Trigonal CaS2O6 from first principles

The starting structure is a calculated one from the Alexandria database (agm003495892).

We optimised the atoms and lattice with plane-wave r2SCAN+D3(BJ) in our DFT code, keeping the symmetry. For comparison we relaxed it with the hybrid HSE06+D3(BJ) (our DFT code) and rVV10 (our DFT code).

Computing times, on virtual CPUs of a shared AMD EPYC server
Method | k-points | One run
r2SCAN+D3(BJ) (our DFT code) | 6×6×6 | 41 s on 1 CPU
r2SCAN+D3(BJ) (VASP) | 6×6×6 | not given
rVV10 (our DFT code) | 6×6×6 | 27 s on 1 CPU
r2SCAN (GPAW) | 6×6×6 | not given
SCAN+rVV10 (VASP) | 6×6×6 | not given
HSE06+D3(BJ) (our DFT code) | 3×3×3 | 38 s on 1 CPU
DD-r2SCANH+SOC (our DFT code) | 3×3×3 | 2.7 min on 2 CPUs
One run is the wall time to compute the 9-atom cell from scratch, at fixed geometry with those k-points, plus any analysis of its bands, orbitals and charges, which differs between methods. One run of DD-r2SCANH+SOC (our DFT code) leaves out the run for its permittivity. Semilocal runs correct the energies, forces and stresses of HSE06+D3(BJ) (our DFT code) for a coarse k-mesh, and a single run's time leaves them out.

The formation energy's elemental references include the S8 molecule. HSE06+D3(BJ) (our DFT code): In tests on layered crystals, this functional made a layer's own lattice about 1% too small, and put the layers about 3% too close. The HSE06+D3(BJ) k-mesh is coarse, which can put its gap about 0.05 eV off.

The crystal is trigonal (R3). Its primitive cell in JSON:
{"lattice_angstrom": [[2.7917, 1.6118, 5.5848], [-2.7917, 1.6118, 5.5848], [0.0, -3.2236, 5.5848]], "species": ["O", "O", "O", "O", "O", "O", "S", "S", "Ca"], "fractional": [[0.2979, 0.6611, 0.7865], [0.6611, 0.7865, 0.2979], [0.7865, 0.2979, 0.6611], [0.832, 0.4666, 0.9543], [0.4666, 0.9543, 0.832], [0.9543, 0.832, 0.4666], [0.7303, 0.7303, 0.7303], [0.6024, 0.6024, 0.6024], [0.0001, 0.0001, 0.0001]]}

Band gap (eV): r2SCAN+D3(BJ) gives 6.24, HSE06+D3(BJ) gives 7.23, rVV10 gives 5.07
Formation energy (eV/atom): r2SCAN+D3(BJ) gives −1.894, HSE06+D3(BJ) gives −1.848, rVV10 gives −1.790
Volume per atom (Å³): r2SCAN+D3(BJ) gives 16.75, HSE06+D3(BJ) gives 16.64, rVV10 gives 17.00
Bulk modulus (GPa): HSE06+D3(BJ) gives 14, rVV10 gives 13

In r2SCAN+D3(BJ) the gap is indirect; the valence edge is mainly O p. The hybrid DD-r2SCANH+SOC in our DFT code disagrees on the band gap, giving 9.81 eV.

At 0 K, r2SCAN+D3(BJ) finds no imaginary vibration at the zone centre.